Relaxed structures: Sc2SeTe2

In a sheet of Sc2SeTe2, a fraction x of the Te atoms was replaced by S. Every composition used one cell of 15 atoms with 6 of these sites, and the atoms and the in-plane lattice relaxed.

A sheet of Sc6Se3Te4S2, relaxed in PBEsol (VASP):
15
Lattice="-5.8711 -3.3897 0 5.8761 -3.3984 0 0 0 19.4973" pbc="T T F"
Se -0.021 -2.314 6.495
Se 3.862 -2.259 6.495
Se -3.869 -2.234 6.497
Sc -0.005 -4.63 7.768
Sc -1.882 -1.086 7.807
Sc 1.864 -1.088 7.768
S -5.866 -3.387 9.614
Te -1.958 -3.434 9.625
Te 1.923 -3.378 9.625
Sc 4.031 -2.386 11.437
Sc -0.046 -2.104 11.437
Sc -3.922 -2.264 11.46
S -1.991 -1.149 12.576
Te -3.85 -4.546 13.054
Te 0.014 -4.46 13.054

A sheet of Sc6Se3Te2S4, relaxed in PBEsol (VASP):
15
Lattice="-5.7285 -3.3067 0 5.7285 -3.3067 0 0 0 19.2897" pbc="T T F"
Se -1.909 -5.426 6.455
Se -3.779 -2.223 6.453
Se -0.04 -2.223 6.453
Sc 0.09 -4.446 7.819
Sc 3.819 -4.288 7.788
Sc 1.82 -1.139 7.819
S 1.926 -3.315 9.549
S 5.712 -3.315 9.549
Te -1.909 -3.26 9.553
Sc 1.762 -5.521 11.304
Sc 3.819 -2.263 11.285
Sc 0.148 -2.215 11.304
S -3.764 -4.4 12.464
S -0.055 -4.4 12.464
Te -1.909 -1.165 12.948

A sheet of Sc6Se3TeS5, relaxed in PBEsol (VASP):
15
Lattice="-5.618 -3.2436 0 5.618 -3.2436 0 0 0 19.1651" pbc="T T F"
Se 1.873 -5.4 6.446
Se -0.005 -2.165 6.446
Se 3.751 -2.165 6.446
Sc 1.873 -1.081 7.845
Sc 0 -4.325 7.854
Sc -1.873 -1.081 7.854
S -1.892 -3.255 9.491
S 1.873 -3.221 9.491
S 0.02 -0.011 9.491
Sc 1.873 -5.354 11.134
Sc -0.045 -2.188 11.134
Sc 3.79 -2.188 11.134
S 0 -4.325 12.346
S -1.873 -1.081 12.346
Te 1.873 -1.081 12.844

A sheet of Sc2SeS2, relaxed in PBEsol (VASP):
15
Lattice="-5.5736 -3.2179 0 5.5736 -3.2179 0 0 0 19.0821" pbc="T T F"
Se -3.716 -2.145 6.412
Se 0 -2.145 6.412
Se 3.716 -2.145 6.412
Sc 0 -4.291 7.833
Sc -1.858 -1.073 7.833
Sc 1.858 -1.073 7.833
S -1.858 -3.218 9.479
S 1.858 -3.218 9.479
S 0 0 9.479
Sc -3.716 -2.145 11.148
Sc 0 -2.145 11.148
Sc 3.716 -2.145 11.148
S 0 -4.291 12.36
S -1.858 -1.073 12.36
S 1.858 -1.073 12.36
